CdHgBr2I2 (P-4m2)

The starting structure is that of HgI2 (P4_2/nmc), with half of the I replaced by Br and half of the Hg replaced by Cd in one ordered arrangement.

Structure relaxed by PBE+D3(BJ) in the program GPAW. Also run on that structure: the hybrid B3LYP (PySCF) and GLLB-SC (GPAW). Relaxed separately: the machine-learned potential PET-OMAD-S+D3(BJ).

Computing times, on virtual CPUs of a shared server
Method | k-points | One run
PBE+D3(BJ) (GPAW) | 6×6×2 | 57 s on 2 CPUs
GLLB-SC (GPAW) | 6×6×2 | 45 s on 2 CPUs
B3LYP (PySCF) | 3×3×1 | not given
PET-OMAD-S+D3(BJ) | n/a | under 1 s on 1 CPU
One run is the wall time to compute the 6-atom cell from scratch, at fixed geometry with those k-points, plus any analysis of its bands, orbitals and charges, which differs between methods.

Spin-orbit coupling is left out of the properties listed below, though the crystal holds Hg and I. The formation energy's elemental references include the Br2 molecule and the I2 molecule.

Property | Method and value
Band gap (eV) | PBE+D3(BJ) gives 1.27, B3LYP gives 2.46, GLLB-SC gives 2.23
Formation energy (eV/atom) | PBE+D3(BJ) gives −0.759, PET-OMAD-S+D3(BJ) gives −0.737
Volume per atom (Å³) | PBE+D3(BJ) gives 36.70, PET-OMAD-S+D3(BJ) gives 33.47
Bulk modulus (GPa) | PBE+D3(BJ) gives 14, PET-OMAD-S+D3(BJ) gives 20
Harmonic-mean electron mass (m_e) | PBE+D3(BJ) gives 0.263, GLLB-SC gives 0.319
Shear modulus (GPa) | PBE+D3(BJ) gives 5, PET-OMAD-S+D3(BJ) gives 6

In PBE+D3(BJ) the gap is direct; the valence edge is mainly I p; the conduction edge is mainly Hg s and Br p.

At 0 K, PBE+D3(BJ) finds no imaginary vibration at the zone centre.

The crystal is tetragonal (P-4m2). Its primitive cell in extended XYZ format, in Å:
6
Lattice="3.051 0 3.051 3.051 0 -3.051 0 11.8268 0" pbc="T T T"
Br 1.525 7.502 1.525
Br 1.525 4.324 -1.525
Cd 3.051 0 0
I 1.525 1.791 1.525
I 1.525 10.036 -1.525
Hg 0 5.913 0

Cd has 4 I at 2.80 Å; Hg has 4 Br at 2.68 Å.